Relaxed structures: TaW2MoC4

In TaW2MoC4, every Ta atom was replaced by V or Ru. Each began in the structure of TaW2MoC4, and the atoms and the lattice relaxed within its symmetry.

TaW2MoC4 (Pmm2), relaxed in PBE (VASP):
{"group": "Pmm2", "cell": {"a": 2.947, "b": 5.712, "c": 5.118}, "sites": [["C", "2g", 0, 0.2411, 0.0044], ["C", "2h", 0.5, 0.2477, 0.4954], ["Mo", "1c", 0.5, 0, 0.8361], ["Ta", "1d", 0.5, 0.5, 0.8327], ["W", "1a", 0, 0, 0.3307], ["W", "1b", 0, 0.5, 0.3343]]}

TaW2MoC4 (Pmm2), relaxed in r2SCAN (our DFT code):
{"group": "Pmm2", "cell": {"a": 2.937, "b": 5.687, "c": 5.101}, "sites": [["C", "2g", 0, 0.2413, 0.0046], ["C", "2h", 0.5, 0.2479, 0.4952], ["Mo", "1c", 0.5, 0, 0.8363], ["Ta", "1d", 0.5, 0.5, 0.8325], ["W", "1a", 0, 0, 0.3305], ["W", "1b", 0, 0.5, 0.3344]]}

VW2MoC4 (Pmm2), relaxed in r2SCAN (our DFT code):
{"group": "Pmm2", "cell": {"a": 2.894, "b": 5.586, "c": 5.007}, "sites": [["C", "2g", 0, 0.2516, 0.9987], ["C", "2h", 0.5, 0.252, 0.5013], ["Mo", "1c", 0.5, 0, 0.8348], ["V", "1d", 0.5, 0.5, 0.8348], ["W", "1a", 0, 0, 0.3315], ["W", "1b", 0, 0.5, 0.3323]]}

RuW2MoC4 (Pmm2), relaxed in PBE (VASP):
{"group": "Pmm2", "cell": {"a": 2.908, "b": 5.644, "c": 5.037}, "sites": [["C", "2g", 0, 0.2473, 0.0027], ["C", "2h", 0.5, 0.2527, 0.4966], ["Mo", "1c", 0.5, 0, 0.8358], ["Ru", "1d", 0.5, 0.5, 0.8323], ["W", "1a", 0, 0, 0.335], ["W", "1b", 0, 0.5, 0.3317]]}

RuW2MoC4 (Pmm2), relaxed in r2SCAN (our DFT code):
{"group": "Pmm2", "cell": {"a": 2.897, "b": 5.621, "c": 5.02}, "sites": [["C", "2g", 0, 0.2474, 0.0031], ["C", "2h", 0.5, 0.2529, 0.4962], ["Mo", "1c", 0.5, 0, 0.8361], ["Ru", "1d", 0.5, 0.5, 0.8322], ["W", "1a", 0, 0, 0.3351], ["W", "1b", 0, 0.5, 0.3315]]}

RuW2MoC4 (Pmm2), held on the lattice of TaW2MoC4, relaxed in PBEsol (our DFT code):
{"group": "Pmm2", "cell": {"a": 2.92, "b": 5.669, "c": 5.071}, "sites": [["C", "2g", 0, 0.2473, 0.0032], ["C", "2h", 0.5, 0.2526, 0.4961], ["Mo", "1c", 0.5, 0, 0.8358], ["Ru", "1d", 0.5, 0.5, 0.8325], ["W", "1a", 0, 0, 0.3347], ["W", "1b", 0, 0.5, 0.3318]]}

RuW2MoC4 (Pmm2), held on the lattice of TaW2MoC4, relaxed in r2SCAN (our DFT code):
{"group": "Pmm2", "cell": {"a": 2.937, "b": 5.687, "c": 5.101}, "sites": [["C", "2g", 0, 0.2466, 0.0041], ["C", "2h", 0.5, 0.2531, 0.4951], ["Mo", "1c", 0.5, 0, 0.8366], ["Ru", "1d", 0.5, 0.5, 0.8322], ["W", "1a", 0, 0, 0.3352], ["W", "1b", 0, 0.5, 0.3311]]}
